Trigonal Y3Ge2 from first principles

This crystal was built from Y3C2 (R-3m) by replacing C by Ge.

We optimised the atoms and lattice with plane-wave r2SCAN+D3(BJ) in our DFT code, keeping the symmetry. We then ran the hybrid HSEsol (our DFT code) on the result. For comparison we relaxed it with the hybrid HSE06+D3(BJ) (our DFT code) and rVV10 (our DFT code).

Computing times, on virtual CPUs of a shared AMD EPYC server
Method | k-points | One run
r2SCAN+D3(BJ) (our DFT code) | 10×10×10 | 56 s on 1 CPU
r2SCAN+D3(BJ) (VASP) | 10×10×10 | not given
rVV10 (our DFT code) | 10×10×10 | 34 s on 1 CPU
r2SCAN+rVV10 (our DFT code) | 10×10×10 | 43 s on 1 CPU
HSEsol (our DFT code) | 8×8×8 | 30 s on 8 CPUs
HSE06+D3(BJ) (our DFT code) | 8×8×8 | 28 s on 8 CPUs
One run is the wall time to compute the 5-atom cell from scratch, at fixed geometry with those k-points, plus any analysis of its bands, orbitals and charges, which differs between methods.

A machine-learned potential finds that this structure, once disturbed, distorts and gains at least 80 meV per atom. HSE06+D3(BJ) (our DFT code): In tests on layered crystals, this functional made a layer's own lattice about 1% too small, and put the layers about 3% too close. HSE06+D3(BJ) tends to make a metal's bands too wide and its moments too large, so a GGA is often nearer to measurement. HSEsol tends to make a metal's bands too wide and its moments too large, so a GGA is often nearer to measurement. HSEsol is HSE06's screened hybrid on PBEsol in place of PBE. The density of states is a broadened average over interpolated bands, and can be 20% or more from the value at the Fermi level itself.

Trigonal, R-3m (No. 166, hexagonal axes), with a = 4.195 Å, c = 29.339 Å
Ge 6c (0, 0, 0.3917)
Y 3a (0, 0, 0), 6c (0, 0, 0.2271)

Method | Formation energy (eV/atom) | Volume per atom (Å³) | Density of states at E_F (states/eV per atom) | Highest phonon at Γ (cm⁻¹)
r2SCAN+D3(BJ) | −0.634 | 29.81 | 1.01 | 193
HSE06+D3(BJ) | −0.604 | 28.50 | 0.91 | 197
rVV10 | −0.474 | 29.12 | 1.27 | 192
HSEsol | n/a | n/a | 0.84 | n/a

It has no band gap in r2SCAN+D3(BJ), and the states at the Fermi level are mainly Y d and Ge p. It has none in HSEsol or HSE06+D3(BJ) either.

At 0 K, r2SCAN+D3(BJ) finds no imaginary vibration at the zone centre, though rVV10 finds almost no stiffness against one strain.